Relaxed structures: Sr2FeO3F

In Sr2FeO3F, the spins of the Fe atoms were started parallel, alternating in sign from one plane of Fe to the next, or absent. The atoms, the lattice and the sizes of the moments relaxed in each state.

Sr2FeO3F (P4/nmm), spins ferromagnetic, relaxed in PBEsol (VASP):
{"group": "P4/nmm", "origin": 2, "cell": {"a": 3.808, "c": 13.167}, "sites": [["F", "2c", 0.25, 0.25, 0.5643], ["Fe", "2c", 0.25, 0.25, 0.7715], ["O", "2c", 0.25, 0.25, 0.9178], ["O", "4f", 0.25, 0.75, 0.2523], ["Sr", "2c", 0.25, 0.25, 0.1046], ["Sr", "2c", 0.25, 0.25, 0.3765]]}

Sr2FeO3F (P4/nmm), spins alternating (001) planes, relaxed in PBEsol (VASP):
{"group": "P4/nmm", "origin": 2, "cell": {"a": 3.808, "c": 13.167}, "sites": [["F", "2c", 0.25, 0.25, 0.5643], ["Fe", "2c", 0.25, 0.25, 0.7715], ["O", "2c", 0.25, 0.25, 0.9177], ["O", "4f", 0.25, 0.75, 0.2523], ["Sr", "2c", 0.25, 0.25, 0.1048], ["Sr", "2c", 0.25, 0.25, 0.3765]]}

Sr2FeO3F (P4/nmm), no spin, relaxed in PBEsol (VASP):
{"group": "P4/nmm", "origin": 2, "cell": {"a": 3.72, "c": 13.096}, "sites": [["F", "2c", 0.25, 0.25, 0.5672], ["Fe", "2c", 0.25, 0.25, 0.7719], ["O", "2c", 0.25, 0.25, 0.9157], ["O", "4f", 0.25, 0.75, 0.25], ["Sr", "2c", 0.25, 0.25, 0.1032], ["Sr", "2c", 0.25, 0.25, 0.3755]]}
